Orthorhombic Pd3Au4 from first principles

The starting structure is a calculated one from the Alexandria database (agm003289528).

How was it computed?
Structure relaxed by PBEsol in the program VASP. Also run on that structure: r2SCAN (VASP) and MVS (VASP). Relaxed separately: the machine-learned potential MACE-MPA-0.

Computing times, on virtual CPUs of a shared AMD EPYC server
Method | k-points | One run
PBEsol (VASP) | 13×13×13 | 2.6 min on 8 CPUs
r2SCAN (VASP) | 13×13×13 | 3.8 min on 16 CPUs
mBEEF (VASP) | 13×13×13 | 4.3 min on 16 CPUs
MVS (VASP) | 13×13×13 | 4 min on 16 CPUs
MACE-MPA-0 | n/a | under 1 s on 1 CPU
One run is the wall time to compute the 7-atom cell from scratch, at fixed geometry with those k-points, plus any analysis of its bands, orbitals and charges, which differs between methods.

MVS is the meta-GGA “made very simple”, a forerunner of SCAN. The density of states is a broadened average over interpolated bands, and can be 20% or more from the value at the Fermi level itself.

Where are the atoms?
{"space_group": "Immm (No. 71)", "abc_angstrom": [2.833, 3.947, 19.865], "angles": [90, 90, 90], "sites": [["Pd", "2a", 0, 0, 0], ["Pd", "4i", 0, 0, 0.1422], ["Au", "4i", 0, 0, 0.2869], ["Au", "4i", 0, 0, 0.429]]}

What does the calculation predict?
Formation energy (eV/atom): PBEsol gives −0.088, MACE-MPA-0 gives −0.082
Volume per atom (Å³): PBEsol gives 15.87, MACE-MPA-0 gives 16.88
Bulk modulus (GPa): MACE-MPA-0 gives 142
Density of states at E_F (states/eV per atom): PBEsol gives 0.49, r2SCAN gives 0.40, MVS gives 0.35

It has no band gap in PBEsol, and the states at the Fermi level are mainly Pd d and Au d.

What is known of its stability?
At 0 K, MACE-MPA-0 finds no imaginary vibration in a supercell of 56 atoms.